Relaxed structures: PdCoO2

In PdCoO2, every Co atom was replaced by Mn, Ni or Cu. Each began in the structure of PdCoO2, and the atoms and the lattice relaxed within its symmetry.

PdCoO2 (R-3m), relaxed in WC (Quantum ESPRESSO):
{"group": "R-3m", "cell": {"a": 2.817, "c": 17.722}, "sites": [["Co", "3a", 0, 0, 0], ["O", "6c", 0, 0, 0.3872], ["Pd", "3b", 0, 0, 0.5]]}

PdCoO2 (R-3m), relaxed in TM (VASP):
{"group": "R-3m", "cell": {"a": 2.826, "c": 17.864}, "sites": [["Co", "3a", 0, 0, 0], ["O", "6c", 0, 0, 0.3879], ["Pd", "3b", 0, 0, 0.5]]}

PdMnO2 (R-3m), spin-polarized, unstable to distortion according to a learned potential, relaxed in HSE06 (our DFT code):
{"group": "R-3m", "cell": {"a": 3.008, "c": 17.93}, "sites": [["Mn", "3a", 0, 0, 0], ["O", "6c", 0, 0, 0.3888], ["Pd", "3b", 0, 0, 0.5]]}

PdNiO2 (R-3m), relaxed in r2SCAN (our DFT code):
{"group": "R-3m", "cell": {"a": 2.857, "c": 17.932}, "sites": [["Ni", "3a", 0, 0, 0], ["O", "6c", 0, 0, 0.3882], ["Pd", "3b", 0, 0, 0.5]]}

PdNiO2 (R-3m), relaxed in PBEsol (our DFT code):
{"group": "R-3m", "cell": {"a": 2.851, "c": 17.788}, "sites": [["Ni", "3a", 0, 0, 0], ["O", "6c", 0, 0, 0.3886], ["Pd", "3b", 0, 0, 0.5]]}

PdNiO2 (R-3m), relaxed in TM (VASP):
{"group": "R-3m", "cell": {"a": 2.853, "c": 18.062}, "sites": [["Ni", "3a", 0, 0, 0], ["O", "6c", 0, 0, 0.389], ["Pd", "3b", 0, 0, 0.5]]}

PdNiO2 (R-3m), relaxed in HSE06 (our DFT code):
{"group": "R-3m", "cell": {"a": 2.862, "c": 17.81}, "sites": [["Ni", "3a", 0, 0, 0], ["O", "6c", 0, 0, 0.3877], ["Pd", "3b", 0, 0, 0.5]]}

PdCuO2 (R-3m), relaxed in WC (Quantum ESPRESSO):
{"group": "R-3m", "cell": {"a": 2.915, "c": 17.918}, "sites": [["Cu", "3a", 0, 0, 0], ["O", "6c", 0, 0, 0.391], ["Pd", "3b", 0, 0, 0.5]]}

PdCuO2 (R-3m), relaxed in TM (VASP):
{"group": "R-3m", "cell": {"a": 2.917, "c": 18.06}, "sites": [["Cu", "3a", 0, 0, 0], ["O", "6c", 0, 0, 0.3916], ["Pd", "3b", 0, 0, 0.5]]}

PdCuO2 (R-3m), relaxed in HSE06 (our DFT code):
{"group": "R-3m", "cell": {"a": 2.948, "c": 17.733}, "sites": [["Cu", "3a", 0, 0, 0], ["O", "6c", 0, 0, 0.3907], ["Pd", "3b", 0, 0, 0.5]]}

PdCuO2 (R-3m), relaxed in LDA (SIESTA):
{"group": "R-3m", "cell": {"a": 2.873, "c": 17.783}, "sites": [["Cu", "3a", 0, 0, 0], ["O", "6c", 0, 0, 0.3918], ["Pd", "3b", 0, 0, 0.5]]}

PdMnO2 (R-3m), held on the lattice of PdCoO2, spin-polarized, relaxed in r2SCAN (our DFT code):
{"group": "R-3m", "cell": {"a": 2.826, "c": 17.751}, "sites": [["Mn", "3a", 0, 0, 0], ["O", "6c", 0, 0, 0.3891], ["Pd", "3b", 0, 0, 0.5]]}

PdMnO2 (R-3m), held on the lattice of PdCoO2, spin-polarized, relaxed in PBEsol (our DFT code) (doubtful):
{"group": "R-3m", "cell": {"a": 2.815, "c": 17.63}, "sites": [["Mn", "3a", 0, 0, 0], ["O", "6c", 0, 0, 0.389], ["Pd", "3b", 0, 0, 0.5]]}

PdMnO2 (R-3m), held on the lattice of PdCoO2, spin-polarized, relaxed in TM (VASP) (doubtful):
{"group": "R-3m", "cell": {"a": 2.826, "c": 17.865}, "sites": [["Mn", "3a", 0, 0, 0], ["O", "6c", 0, 0, 0.3894], ["Pd", "3b", 0, 0, 0.5]]}
